Crystal record: CuNiVO4 (Cmcm)

The starting structure is that of LiMgVO4 (Cmcm), with Mg replaced by Ni, and Li replaced by Cu.

VASP relaxed the atoms and the lattice in PBE+U, with PBE PAW potentials (O, V_pv, Ni_pv, Cu), a 520 eV cutoff, Gaussian smearing of 0.05 eV, U = 3.25 eV on V d, U = 6.2 eV on Ni d and 4×4×3 k-points along the computed cell's own vectors. r2SCAN was run once at that geometry, with no U, from the same starting spins. The spins are collinear and spin–orbit coupling is left out, so no moment has an orbital part. An atom's moment is the part within a sphere round it, so the atoms' moments needn't add up to the cell's. In a test, such moments on V to Ni lay typically 0.2 to 0.4 μB from measured ordered moments. In a test, a search of spin orders like the one below ended with antiparallel spins for three in four known antiferromagnets, and with parallel ones for seven in eight ferromagnets.

Computing times, on virtual CPUs of a shared server
Method | k-points | Work | Runs | Total CPU time
PBE+U (VASP) | 4×4×3 | 1 cell of 28 atoms, relaxed | 18 | 15 h
r2SCAN (VASP) | 4×4×3 | 1 cell of 28 atoms, fixed geometry | 1 | 88 min
A total includes any relaxation, mostly from another method's geometry, and further runs for band edges, spin states, other properties or references, whose cells and meshes can differ.

The PBE+U formation energy is against the pure elements, each relaxed by the same method but with no U on V or Ni. It includes the fitted corrections of Wang et al. (2021) that the Materials Project uses: −0.687 eV for each O, −1.700 eV for each V and −2.541 eV for each Ni. In a test on known compounds, such values lay typically 0.05 eV per atom from measured enthalpies, and over 0.18 in one case of ten. It doesn't show whether the crystal is stable against other compounds.

Net spin moment of the 28-atom cell: PBE+U gives 0.00 μB, r2SCAN gives 0.00 μB
Formation energy: PBE+U gives −1.668 eV/atom
Volume: PBE+U gives 11.20 Å³ per atom

In PBE+U the state given has antiparallel spins that cancel, and a gap at the computed k-points. Its spins started with sizes of 1 μB on Ni. The cell was doubled to hold this order. The crystal was first relaxed from a start with parallel spins, and two other patterns of signs were then tried at that geometry. The lower lay 2 meV per atom of Ni below the first state, so it was relaxed in its turn and is the one given. The first had parallel spins, with a net moment of 8.00 μB for this cell. So small a difference leaves the true order open. The relaxation kept the symmetry of the atoms and their starting spins. Any distortions of under 0.02 Å were then averaged out.

The crystal is orthorhombic (Cmcm). Its 28-atom cell in POSCAR format:
CuNiVO4
1.0
5.7682 0 0
0 0 6.2208
0 -8.7427 0
O V Ni Cu
16 4 4 4
Direct
0.5 0.9742 0.7631
0.7456 0.25 0.9769
0.2544 0.75 0.0231
0.5 0.4742 0.2369
0.5 0.0258 0.2369
0.7456 0.75 0.0231
0.2544 0.25 0.9769
0.5 0.5258 0.7631
0 0.9742 0.2631
0.2456 0.25 0.4769
0.7544 0.75 0.5231
0 0.4742 0.7369
0 0.0258 0.7369
0.2456 0.75 0.5231
0.7544 0.25 0.4769
0 0.5258 0.2631
0.5 0.75 0.6461
0.5 0.25 0.3539
0 0.75 0.1461
0 0.25 0.8539
0.5 0.5 0
0.5 0 0
0 0.5 0.5
0 0 0.5
0.5 0.75 0.3446
0.5 0.25 0.6554
0 0.75 0.8446
0 0.25 0.1554

Spin moments in μB, in the same order of atoms:
PBE+U: −0.01 0.00 0.00 0.01 −0.01 0.00 0.00 0.01 0.01 0.00 0.00 −0.01 0.01 0.00 0.00 −0.01 0.00 0.00 0.00 0.00 1.79 −1.79 −1.79 1.79 0.00 0.00 0.00 0.00
r2SCAN: −0.01 0.00 0.00 0.01 −0.01 0.00 0.00 0.01 0.01 0.00 0.00 −0.01 0.01 0.00 0.00 −0.01 0.00 0.00 0.00 0.00 1.65 −1.65 −1.65 1.65 0.00 0.00 0.00 0.00